Relaxed structures: NaS2

Films of NaS2 with (110) faces were cut to different thicknesses. Each has the bulk's composition, and bare surfaces. The in-plane lattice was held at the bulk's, and all atoms relaxed.

NaS2 (I-42d), relaxed in PBE (GPAW):
{"group": "I-42d", "cell": {"a": 9.687, "c": 11.939}, "sites": [["Na", "8c", 0, 0, 0.1716], ["Na", "8d", 0.2286, 0.75, 0.625], ["S", "16e", 0.0318, 0.7473, 0.2957], ["S", "16e", 0.1183, 0.1465, 0.6026]]}

The (110) surface of NaS2 (I-42d), 3.4 Å film, relaxed in PBE (GPAW):
12
Lattice="9.0863 0.0001 0 -1.2413 9.0011 0 0 0 16.222" pbc="T T F"
S 4.39 2.284 5.803
S 3.187 3.928 6.095
S 3.36 0.506 6.28
Na 1.491 1.798 7.754
Na 5.354 0.93 8.111
S 3.113 4.468 8.131
Na 1.708 7.172 8.111
S 7.923 8.194 8.091
Na 5.5 6.223 8.468
S 3.965 7.898 9.942
S 7.378 8.195 10.127
S 6.826 0.16 10.419

The (110) surface of NaS2 (I-42d), 6.9 Å film, relaxed in PBE (GPAW):
24
Lattice="9.0863 0.0001 0 -1.2413 9.0011 0 0 0 19.647" pbc="T T F"
S 3.215 3.795 6.45
S 3.62 1.772 6.529
S -0.675 7.912 6.758
S 1.701 4.311 7.785
Na 1.22 1.327 7.988
Na 5.018 5.48 8.132
Na 5.713 1.463 8.219
S 7.844 6.631 8.272
Na 1.592 7.299 8.258
S 2.48 5.005 9.642
S 5.039 8.063 9.58
S 7.722 3.2 9.753
S 7.101 7.701 9.894
S 3.1 0.504 10.005
S 5.66 3.562 10.067
S 8.464 2.13 11.375
Na 2.212 2.799 11.389
Na 5.092 5.964 11.428
Na 5.638 0.979 11.515
Na 0.6 5.828 11.659
S 1.081 8.811 11.862
S -0.054 3.411 12.889
S 2.999 6.273 13.118
S 2.594 8.295 13.197

The (110) surface of NaS2 (I-42d), 10.3 Å film, relaxed in PBE (GPAW):
36
Lattice="9.0863 0.0001 0 -1.2413 9.0011 0 0 0 23.072" pbc="T T F"
S 3.227 3.855 6.438
S 3.647 1.838 6.553
S -0.636 8.048 6.683
S 1.66 4.365 7.713
Na 1.249 1.422 8.008
S 7.787 6.732 8.125
Na 4.957 5.517 8.168
Na 1.584 7.37 8.22
Na 5.714 1.504 8.265
S 2.368 5.036 9.602
S 4.954 8.08 9.555
S 7.035 7.749 9.775
S 7.823 3.337 9.89
S 3.072 0.536 10.048
S 5.747 3.601 10.078
S 8.528 2.038 11.35
Na 0.11 5.654 11.33
Na 2.556 2.933 11.536
Na 5.228 5.998 11.536
Na 5.586 0.882 11.742
S 0.854 8.726 11.722
S 0.111 3.116 13.024
S 2.783 6.185 12.994
S 2.237 8.206 13.182
S 6.715 8.028 13.297
S 4.665 3.033 13.47
S 7.327 6.012 13.517
Na 0.71 5.866 14.807
Na 7.085 2.576 14.852
Na 4.788 5.664 14.904
S 5.605 8.634 14.947
Na 1.238 1.431 15.064
S 4.097 2.241 15.359
S 8.06 0.469 16.389
S 1.323 3.864 16.519
S 3.378 3.723 16.634
